Relaxed structures: Ti2VAu

In Ti2VAu, one Au atom in 8 was replaced by Ni, Cd or Pt. All runs used one cell of 32 atoms, in which the atoms and the lattice relaxed.

Ti2VAu (P4/mmm), relaxed in PBEsol:
{"group": "P4/mmm", "cell": {"a": 3.137, "c": 6.264}, "sites": [["Au", "1d", 0.5, 0.5, 0.5], ["Ti", "2g", 0, 0, 0.2297], ["V", "1c", 0.5, 0.5, 0]]}

Ti2VAu (P4/mmm), relaxed in r2SCAN+rVV10:
{"group": "P4/mmm", "cell": {"a": 3.152, "c": 6.302}, "sites": [["Au", "1d", 0.5, 0.5, 0.5], ["Ti", "2g", 0, 0, 0.2307], ["V", "1c", 0.5, 0.5, 0]]}

Ti2VAu (P4/mmm), relaxed in HSE06:
{"group": "P4/mmm", "cell": {"a": 3.139, "c": 6.382}, "sites": [["Au", "1d", 0.5, 0.5, 0.5], ["Ti", "2g", 0, 0, 0.2274], ["V", "1c", 0.5, 0.5, 0]]}

Ti2VAu (P4/mmm), relaxed in HISS:
{"group": "P4/mmm", "cell": {"a": 3.139, "c": 6.342}, "sites": [["Au", "1d", 0.5, 0.5, 0.5], ["Ti", "2g", 0, 0, 0.228], ["V", "1c", 0.5, 0.5, 0]]}

Ni substituting for Au in Ti2VAu (P4/mmm), 1 in 8, relaxed in r2SCAN:
{"group": "I4/mmm", "cell": {"a": 8.911, "c": 12.581}, "sites": [["Au", "2b", 0, 0, 0.5], ["Au", "4c", 0, 0.5, 0], ["Au", "8h", 0.247, 0.247, 0], ["Ni", "2a", 0, 0, 0], ["Ti", "16n", 0, 0.2438, 0.1324], ["Ti", "16n", 0, 0.2506, 0.3654], ["V", "4d", 0, 0.5, 0.25], ["V", "4e", 0, 0, 0.2509], ["V", "8f", 0.25, 0.25, 0.25]]}

Ni substituting for Au in Ti2VAu (P4/mmm), 1 in 8, relaxed in PBEsol:
{"group": "I4/mmm", "cell": {"a": 8.844, "c": 12.453}, "sites": [["Au", "2b", 0, 0, 0.5], ["Au", "4c", 0, 0.5, 0], ["Au", "8h", 0.248, 0.248, 0], ["Ni", "2a", 0, 0, 0], ["Ti", "16n", 0, 0.2436, 0.1325], ["Ti", "16n", 0, 0.2507, 0.3649], ["V", "4d", 0, 0.5, 0.25], ["V", "4e", 0, 0, 0.2509], ["V", "8f", 0.25, 0.25, 0.25]]}

Ni substituting for Au in Ti2VAu (P4/mmm), 1 in 8, relaxed in r2SCAN+rVV10:
{"group": "I4/mmm", "cell": {"a": 8.887, "c": 12.525}, "sites": [["Au", "2b", 0, 0, 0.5], ["Au", "4c", 0, 0.5, 0], ["Au", "8h", 0.2473, 0.2473, 0], ["Ni", "2a", 0, 0, 0], ["Ti", "16n", 0, 0.2438, 0.1321], ["Ti", "16n", 0, 0.2506, 0.3655], ["V", "4d", 0, 0.5, 0.25], ["V", "4e", 0, 0, 0.2508], ["V", "8f", 0.25, 0.25, 0.25]]}

Ni substituting for Au in Ti2VAu (P4/mmm), 1 in 8, relaxed in HSE06:
{"group": "I4/mmm", "cell": {"a": 8.871, "c": 12.621}, "sites": [["Au", "2b", 0, 0, 0.5], ["Au", "4c", 0, 0.5, 0], ["Au", "8h", 0.2481, 0.2481, 0], ["Ni", "2a", 0, 0, 0], ["Ti", "16n", 0, 0.244, 0.133], ["Ti", "16n", 0, 0.2504, 0.3636], ["V", "4d", 0, 0.5, 0.25], ["V", "4e", 0, 0, 0.2498], ["V", "8f", 0.25, 0.25, 0.25]]}

Ni substituting for Au in Ti2VAu (P4/mmm), 1 in 8, relaxed in HISS:
{"group": "I4/mmm", "cell": {"a": 8.849, "c": 12.611}, "sites": [["Au", "2b", 0, 0, 0.5], ["Au", "4c", 0, 0.5, 0], ["Au", "8h", 0.2496, 0.2496, 0], ["Ni", "2a", 0, 0, 0], ["Ti", "16n", 0, 0.2437, 0.1317], ["Ti", "16n", 0, 0.2504, 0.3621], ["V", "4d", 0, 0.5, 0.25], ["V", "4e", 0, 0, 0.2479], ["V", "8f", 0.25, 0.25, 0.25]]}

Cd substituting for Au in Ti2VAu (P4/mmm), 1 in 8, relaxed in r2SCAN:
{"group": "I4/mmm", "cell": {"a": 8.928, "c": 12.78}, "sites": [["Au", "2b", 0, 0, 0.5], ["Au", "4c", 0, 0.5, 0], ["Au", "8h", 0.2462, 0.2462, 0], ["Cd", "2a", 0, 0, 0], ["Ti", "16n", 0, 0.2499, 0.3659], ["Ti", "16n", 0, 0.2528, 0.1376], ["V", "4d", 0, 0.5, 0.25], ["V", "4e", 0, 0, 0.251], ["V", "8f", 0.25, 0.25, 0.25]]}

Cd substituting for Au in Ti2VAu (P4/mmm), 1 in 8, relaxed in PBEsol:
{"group": "I4/mmm", "cell": {"a": 8.861, "c": 12.642}, "sites": [["Au", "2b", 0, 0, 0.5], ["Au", "4c", 0, 0.5, 0], ["Au", "8h", 0.2468, 0.2468, 0], ["Cd", "2a", 0, 0, 0], ["Ti", "16n", 0, 0.2498, 0.3656], ["Ti", "16n", 0, 0.2527, 0.1378], ["V", "4d", 0, 0.5, 0.25], ["V", "4e", 0, 0, 0.251], ["V", "8f", 0.25, 0.25, 0.25]]}

Cd substituting for Au in Ti2VAu (P4/mmm), 1 in 8, relaxed in r2SCAN+rVV10:
{"group": "I4/mmm", "cell": {"a": 8.906, "c": 12.714}, "sites": [["Au", "2b", 0, 0, 0.5], ["Au", "4c", 0, 0.5, 0], ["Au", "8h", 0.2464, 0.2464, 0], ["Cd", "2a", 0, 0, 0], ["Ti", "16n", 0, 0.2498, 0.3662], ["Ti", "16n", 0, 0.2527, 0.1372], ["V", "4d", 0, 0.5, 0.25], ["V", "4e", 0, 0, 0.251], ["V", "8f", 0.25, 0.25, 0.25]]}

Cd substituting for Au in Ti2VAu (P4/mmm), 1 in 8, relaxed in HSE06:
{"group": "I4/mmm", "cell": {"a": 8.854, "c": 12.94}, "sites": [["Au", "2b", 0, 0, 0.5], ["Au", "4c", 0, 0.5, 0], ["Au", "8h", 0.2473, 0.2473, 0], ["Cd", "2a", 0, 0, 0], ["Ti", "16n", 0, 0.2503, 0.3642], ["Ti", "16n", 0, 0.2528, 0.1391], ["V", "4d", 0, 0.5, 0.25], ["V", "4e", 0, 0, 0.2504], ["V", "8f", 0.25, 0.25, 0.25]]}

Cd substituting for Au in Ti2VAu (P4/mmm), 1 in 8, relaxed in HISS:
{"group": "I4/mmm", "cell": {"a": 8.842, "c": 12.908}, "sites": [["Au", "2b", 0, 0, 0.5], ["Au", "4c", 0, 0.5, 0], ["Au", "8h", 0.2473, 0.2473, 0], ["Cd", "2a", 0, 0, 0], ["Ti", "16n", 0, 0.2513, 0.3655], ["Ti", "16n", 0, 0.2539, 0.1398], ["V", "4d", 0, 0.5, 0.25], ["V", "4e", 0, 0, 0.2519], ["V", "8f", 0.25, 0.25, 0.25]]}

Pt substituting for Au in Ti2VAu (P4/mmm), 1 in 8, relaxed in r2SCAN:
{"group": "I4/mmm", "cell": {"a": 8.942, "c": 12.578}, "sites": [["Au", "2b", 0, 0, 0.5], ["Au", "4c", 0, 0.5, 0], ["Au", "8h", 0.2494, 0.2494, 0], ["Pt", "2a", 0, 0, 0], ["Ti", "16n", 0, 0.2465, 0.1333], ["Ti", "16n", 0, 0.2503, 0.3654], ["V", "4d", 0, 0.5, 0.25], ["V", "4e", 0, 0, 0.2509], ["V", "8f", 0.25, 0.25, 0.25]]}

Pt substituting for Au in Ti2VAu (P4/mmm), 1 in 8, relaxed in PBEsol:
{"group": "I4/mmm", "cell": {"a": 8.873, "c": 12.461}, "sites": [["Au", "2b", 0, 0, 0.5], ["Au", "4c", 0, 0.5, 0], ["Au", "8h", 0.2496, 0.2496, 0], ["Pt", "2a", 0, 0, 0], ["Ti", "16n", 0, 0.2466, 0.1336], ["Ti", "16n", 0, 0.2504, 0.3652], ["V", "4d", 0, 0.5, 0.25], ["V", "4e", 0, 0, 0.2508], ["V", "8f", 0.25, 0.25, 0.25]]}

Pt substituting for Au in Ti2VAu (P4/mmm), 1 in 8, relaxed in r2SCAN+rVV10:
{"group": "I4/mmm", "cell": {"a": 8.917, "c": 12.527}, "sites": [["Au", "2b", 0, 0, 0.5], ["Au", "4c", 0, 0.5, 0], ["Au", "8h", 0.2494, 0.2494, 0], ["Pt", "2a", 0, 0, 0], ["Ti", "16n", 0, 0.2466, 0.1332], ["Ti", "16n", 0, 0.2503, 0.3657], ["V", "4d", 0, 0.5, 0.25], ["V", "4e", 0, 0, 0.2509], ["V", "8f", 0.25, 0.25, 0.25]]}

Pt substituting for Au in Ti2VAu (P4/mmm), 1 in 8, relaxed in HSE06:
{"group": "I4/mmm", "cell": {"a": 8.894, "c": 12.639}, "sites": [["Au", "2b", 0, 0, 0.5], ["Au", "4c", 0, 0.5, 0], ["Au", "8h", 0.2489, 0.2489, 0], ["Pt", "2a", 0, 0, 0], ["Ti", "16n", 0, 0.2462, 0.1343], ["Ti", "16n", 0, 0.2501, 0.3642], ["V", "4d", 0, 0.5, 0.25], ["V", "4e", 0, 0, 0.2509], ["V", "8f", 0.25, 0.25, 0.25]]}

Pt substituting for Au in Ti2VAu (P4/mmm), 1 in 8, relaxed in HISS:
{"group": "I4/mmm", "cell": {"a": 8.868, "c": 12.637}, "sites": [["Au", "2b", 0, 0, 0.5], ["Au", "4c", 0, 0.5, 0], ["Au", "8h", 0.2486, 0.2486, 0], ["Pt", "2a", 0, 0, 0], ["Ti", "16n", 0, 0.2459, 0.1341], ["Ti", "16n", 0, 0.2498, 0.3637], ["V", "4d", 0, 0.5, 0.25], ["V", "4e", 0, 0, 0.2507], ["V", "8f", 0.25, 0.25, 0.25]]}
